Relaxed structures: NaV3O8

The amount of Hf in NaV3O8 was varied, by putting it in place of one V atom (5-fold site) in cells of 48 and 24 atoms. In each cell the atoms and the lattice relaxed.

Hf substituting for V (5-fold site) in NaV3O8 (P21/m), 8.33% Hf, spin-polarized, relaxed in PBEsol:
48
Lattice="0 7.1983 0 -7.3685 0 -0.0428 3.7873 3.5992 11.6247" pbc="T T T"
O -5.293 0.905 0.529
O -5.293 4.494 0.529
O -0.518 0.896 0.825
O -0.518 4.502 0.825
V -1.046 2.699 0.893
V -1.039 6.299 0.941
O -6.617 2.699 1.973
O -6.622 6.299 1.972
O -2.124 2.699 2.089
O -2.119 6.299 2.124
V -6.105 0.903 2.172
V -6.105 4.496 2.172
O -4.833 4.516 3.139
O -4.833 8.081 3.139
Na -2.477 4.494 3.667
O -0.066 4.498 3.701
Na -2.477 8.103 3.667
O -0.066 8.099 3.701
O -2.935 6.299 5.04
O -3.212 2.699 5.167
O 1.18 2.699 5.256
V 0.603 4.487 5.282
O 1.152 6.299 5.311
V 0.603 8.11 5.282
V -4.413 2.699 6.246
O -5.059 4.415 6.267
O -0.638 4.473 6.318
Hf -4.344 6.299 6.33
O -0.638 8.124 6.318
O -5.059 8.182 6.267
O -3.634 2.699 7.801
Na -1.18 2.699 7.884
Na -0.932 6.299 7.975
O -3.344 6.299 8.056
O 1.461 6.299 8.333
O 1.2 2.699 8.551
V 2.724 6.299 9.359
V 2.54 9.898 9.419
O -1.417 4.491 9.477
O -1.417 8.106 9.477
O 3.101 4.466 9.675
O 3.101 8.131 9.675
V -2.473 4.487 10.692
V -2.473 8.11 10.692
O -2.975 6.299 10.801
O -2.954 9.898 10.803
O 1.834 6.299 11.046
O 1.794 9.898 11.106

Hf substituting for V (5-fold site) in NaV3O8 (P21/m), 16.7% Hf, spin-polarized, relaxed in PBEsol:
24
Lattice="0 3.6394 0 7.4143 0 0.0827 -3.8718 0 -11.6933" pbc="T T T"
O -1.79 0.91 -11.08
O 3.044 0.91 -10.784
V 2.544 2.73 -10.699
O -3.112 2.73 -9.659
O 1.431 2.73 -9.545
V -2.624 0.91 -9.445
O -1.363 0.91 -8.463
Na 1.032 0.91 -7.984
O 3.441 0.91 -7.919
O 0.464 2.73 -6.628
V 4.066 0.91 -6.311
O 4.592 2.73 -6.317
O -1.696 0.91 -5.328
O 2.816 0.91 -5.286
Hf -0.918 2.73 -5.291
O 0.189 2.73 -3.607
Na 2.6 2.73 -3.593
O 5.066 2.73 -3.156
V 6.373 2.73 -2.189
O 2.224 0.91 -2.065
O -0.629 0.91 -1.927
V 1.144 0.91 -0.869
O 0.678 2.73 -0.774
O 5.522 2.73 -0.494
